Relaxed structures: Rb2Li2ThO4

The amount of Ta in Rb2Li2ThO4 was varied, by putting it in place of one Th atom in cells of 54 and 36 atoms. In each cell the atoms and the lattice relaxed.

Rb2Li2ThO4 (C2/m), relaxed in r2SCAN:
{"group": "C2/m", "cell": {"a": 12.784, "b": 3.624, "c": 6.735, "beta": 111.48}, "sites": [["Li", "4i", 0.1846, 0.5, 0.9796], ["O", "4i", 0.0202, 0.5, 0.7935], ["O", "4i", 0.1935, 0, 0.1246], ["Rb", "4i", 0.143, 0, 0.577], ["Th", "2a", 0, 0, 0]]}

Rb2Li2ThO4 (C2/m), relaxed in PBEsol:
{"group": "C2/m", "cell": {"a": 12.731, "b": 3.609, "c": 6.684, "beta": 111.69}, "sites": [["Li", "4i", 0.184, 0.5, 0.9799], ["O", "4i", 0.0194, 0.5, 0.7935], ["O", "4i", 0.1937, 0, 0.1261], ["Rb", "4i", 0.143, 0, 0.5779], ["Th", "2a", 0, 0, 0]]}

Rb2Li2ThO4 (C2/m), relaxed in r2SCAN+D3(BJ)-ATM:
{"group": "C2/m", "cell": {"a": 12.736, "b": 3.611, "c": 6.67, "beta": 111.2}, "sites": [["Li", "4i", 0.1849, 0.5, 0.9801], ["O", "4i", 0.0209, 0.5, 0.7921], ["O", "4i", 0.1937, 0, 0.1263], ["Rb", "4i", 0.1429, 0, 0.5747], ["Th", "2a", 0, 0, 0]]}

Ta substituting for Th in Rb2Li2ThO4 (C2/m), 16.7% Ta, relaxed in r2SCAN:
{"group": "C2/m", "cell": {"a": 14.747, "b": 10.714, "c": 12.669, "beta": 121.83}, "sites": [["Li", "4i", 0.0046, 0.5, 0.1896], ["Li", "4i", 0.0115, 0, 0.699], ["Li", "8j", 0.0079, 0.1597, 0.1864], ["Li", "8j", 0.0141, 0.3317, 0.6995], ["O", "4i", 0.0589, 0.5, 0.3647], ["O", "4i", 0.0605, 0, 0.888], ["O", "4i", 0.1013, 0.5, 0.1223], ["O", "4i", 0.1057, 0, 0.6272], ["O", "8j", 0.0577, 0.1638, 0.3619], ["O", "8j", 0.0648, 0.3294, 0.8726], ["O", "8j", 0.0985, 0.1459, 0.1139], ["O", "8j", 0.1056, 0.3317, 0.6237], ["Rb", "4i", 0.2087, 0, 0.3453], ["Rb", "4i", 0.2246, 0.5, 0.8647], ["Rb", "8j", 0.2091, 0.3345, 0.3551], ["Rb", "8j", 0.213, 0.1675, 0.855], ["Ta", "2a", 0, 0, 0], ["Th", "2d", 0, 0.5, 0.5], ["Th", "4g", 0, 0.3269, 0], ["Th", "4h", 0, 0.1661, 0.5]]}

Ta substituting for Th in Rb2Li2ThO4 (C2/m), 16.7% Ta, relaxed in PBEsol:
{"group": "C2/m", "cell": {"a": 14.617, "b": 10.7, "c": 12.613, "beta": 121.58}, "sites": [["Li", "4i", 0.0064, 0.5, 0.1899], ["Li", "4i", 0.0112, 0, 0.6978], ["Li", "8j", 0.0086, 0.1594, 0.1863], ["Li", "8j", 0.0133, 0.3315, 0.6982], ["O", "4i", 0.0601, 0.5, 0.3655], ["O", "4i", 0.0617, 0, 0.888], ["O", "4i", 0.1012, 0.5, 0.1203], ["O", "4i", 0.1051, 0, 0.6255], ["O", "8j", 0.0587, 0.1636, 0.3625], ["O", "8j", 0.0635, 0.3292, 0.8715], ["O", "8j", 0.0986, 0.1424, 0.1117], ["O", "8j", 0.105, 0.3319, 0.6223], ["Rb", "4i", 0.2082, 0, 0.3432], ["Rb", "4i", 0.2218, 0.5, 0.8645], ["Rb", "8j", 0.209, 0.3357, 0.3559], ["Rb", "8j", 0.211, 0.1669, 0.8529], ["Ta", "2a", 0, 0, 0], ["Th", "2d", 0, 0.5, 0.5], ["Th", "4g", 0, 0.3275, 0], ["Th", "4h", 0, 0.1661, 0.5]]}

Ta substituting for Th in Rb2Li2ThO4 (C2/m), 16.7% Ta, relaxed in r2SCAN+D3(BJ)-ATM:
{"group": "C2/m", "cell": {"a": 14.698, "b": 10.677, "c": 12.616, "beta": 122.22}, "sites": [["Li", "4i", 0.0047, 0.5, 0.1899], ["Li", "4i", 0.0113, 0, 0.6995], ["Li", "8j", 0.0081, 0.1598, 0.1868], ["Li", "8j", 0.0134, 0.3316, 0.6992], ["O", "4i", 0.0602, 0.5, 0.3659], ["O", "4i", 0.0606, 0, 0.8879], ["O", "4i", 0.1021, 0.5, 0.1237], ["O", "4i", 0.1064, 0, 0.6291], ["O", "8j", 0.0591, 0.1638, 0.3631], ["O", "8j", 0.0654, 0.3295, 0.873], ["O", "8j", 0.0994, 0.1461, 0.1152], ["O", "8j", 0.1062, 0.3318, 0.6255], ["Rb", "4i", 0.2101, 0, 0.3472], ["Rb", "4i", 0.2244, 0.5, 0.864], ["Rb", "8j", 0.2106, 0.3343, 0.356], ["Rb", "8j", 0.214, 0.1673, 0.8565], ["Ta", "2a", 0, 0, 0], ["Th", "2d", 0, 0.5, 0.5], ["Th", "4g", 0, 0.3269, 0], ["Th", "4h", 0, 0.166, 0.5]]}

Ta substituting for Th in Rb2Li2ThO4 (C2/m), 25% Ta, spin-polarized, relaxed in r2SCAN:
{"group": "C2/m", "cell": {"a": 13.451, "b": 7.192, "c": 11.91, "beta": 100.7}, "sites": [["Li", "4i", 0.1441, 0, 0.3116], ["Li", "4i", 0.1492, 0.5, 0.3093], ["Li", "8j", 0.099, 0.2397, 0.1761], ["O", "4i", 0.0259, 0, 0.1763], ["O", "4i", 0.0364, 0.5, 0.1899], ["O", "4i", 0.1346, 0, 0.4792], ["O", "4i", 0.1356, 0.5, 0.4789], ["O", "8j", 0.1032, 0.205, 0.0139], ["O", "8j", 0.212, 0.246, 0.3038], ["Rb", "4i", 0.2063, 0, 0.8566], ["Rb", "4i", 0.2254, 0.5, 0.8617], ["Rb", "8j", 0.0332, 0.2537, 0.6458], ["Ta", "2a", 0, 0, 0], ["Th", "2b", 0, 0.5, 0], ["Th", "4f", 0.25, 0.25, 0.5]]}

Ta substituting for Th in Rb2Li2ThO4 (C2/m), 25% Ta, spin-polarized, relaxed in PBEsol:
{"group": "C2/m", "cell": {"a": 13.622, "b": 7.132, "c": 11.728, "beta": 99.49}, "sites": [["Li", "4i", 0.1444, 0, 0.3136], ["Li", "4i", 0.1495, 0.5, 0.3107], ["Li", "8j", 0.1005, 0.2413, 0.1745], ["O", "4i", 0.028, 0, 0.1767], ["O", "4i", 0.0396, 0.5, 0.1898], ["O", "4i", 0.137, 0, 0.4838], ["O", "4i", 0.1374, 0.5, 0.4821], ["O", "8j", 0.101, 0.2102, 0.0083], ["O", "8j", 0.2105, 0.2455, 0.3025], ["Rb", "4i", 0.2012, 0, 0.8487], ["Rb", "4i", 0.2302, 0.5, 0.8664], ["Rb", "8j", 0.029, 0.2554, 0.6445], ["Ta", "2a", 0, 0, 0], ["Th", "2b", 0, 0.5, 0], ["Th", "4f", 0.25, 0.25, 0.5]]}

Ta substituting for Th in Rb2Li2ThO4 (C2/m), 25% Ta, spin-polarized, relaxed in r2SCAN+D3(BJ)-ATM:
{"group": "C2/m", "cell": {"a": 13.302, "b": 7.162, "c": 11.9, "beta": 100.85}, "sites": [["Li", "4i", 0.1441, 0, 0.311], ["Li", "4i", 0.149, 0.5, 0.3093], ["Li", "8j", 0.0988, 0.2398, 0.1765], ["O", "4i", 0.0252, 0, 0.1762], ["O", "4i", 0.035, 0.5, 0.1902], ["O", "4i", 0.1333, 0, 0.4778], ["O", "4i", 0.1343, 0.5, 0.4779], ["O", "8j", 0.1046, 0.2056, 0.0148], ["O", "8j", 0.2131, 0.2463, 0.3037], ["Rb", "4i", 0.2077, 0, 0.8581], ["Rb", "4i", 0.2229, 0.5, 0.8611], ["Rb", "8j", 0.0348, 0.2531, 0.646], ["Ta", "2a", 0, 0, 0], ["Th", "2b", 0, 0.5, 0], ["Th", "4f", 0.25, 0.25, 0.5]]}
